Relaxed structures: IrGa

The crystal structure of IrGa was changed from Pnma to CsCl type or CuPt type. The composition was held, and the atoms and the lattice relaxed within each structure's symmetry.

IrGa (Pnma), relaxed in optB88-vdW (VASP):
{"group": "Pnma", "cell": {"a": 6.251, "b": 2.983, "c": 6.549}, "sites": [["Ga", "4c", 0.1853, 0.25, 0.4505], ["Ir", "4c", 0.0105, 0.25, 0.8099]]}

IrGa (Pnma), relaxed in MS0 (VASP):
{"group": "Pnma", "cell": {"a": 6.29, "b": 2.88, "c": 6.397}, "sites": [["Ga", "4c", 0.1803, 0.25, 0.4498], ["Ir", "4c", 0.0129, 0.25, 0.8188]]}

IrGa (Pm-3m), relaxed in r2SCAN (VASP):
{"group": "Pm-3m", "cell": {"a": 3.029}, "sites": [["Ga", "1a", 0, 0, 0], ["Ir", "1b", 0.5, 0.5, 0.5]]}

IrGa (Pm-3m), relaxed in optB88-vdW (VASP):
{"group": "Pm-3m", "cell": {"a": 3.059}, "sites": [["Ga", "1a", 0, 0, 0], ["Ir", "1b", 0.5, 0.5, 0.5]]}

IrGa (Pm-3m), relaxed in MS0 (VASP):
{"group": "Pm-3m", "cell": {"a": 3.002}, "sites": [["Ga", "1a", 0, 0, 0], ["Ir", "1b", 0.5, 0.5, 0.5]]}

IrGa (R-3m), relaxed in r2SCAN (VASP):
{"group": "R-3m", "cell": {"a": 2.859, "c": 12.169}, "sites": [["Ga", "3a", 0, 0, 0], ["Ir", "3b", 0, 0, 0.5]]}

IrGa (R-3m), relaxed in PBEsol (Quantum ESPRESSO):
{"group": "R-3m", "cell": {"a": 2.836, "c": 12.182}, "sites": [["Ga", "3a", 0, 0, 0], ["Ir", "3b", 0, 0, 0.5]]}

IrGa (R-3m), relaxed in optB88-vdW (VASP):
{"group": "R-3m", "cell": {"a": 2.896, "c": 12.221}, "sites": [["Ga", "3a", 0, 0, 0], ["Ir", "3b", 0, 0, 0.5]]}

IrGa (R-3m), relaxed in MS0 (VASP):
{"group": "R-3m", "cell": {"a": 2.819, "c": 12.187}, "sites": [["Ga", "3a", 0, 0, 0], ["Ir", "3b", 0, 0, 0.5]]}
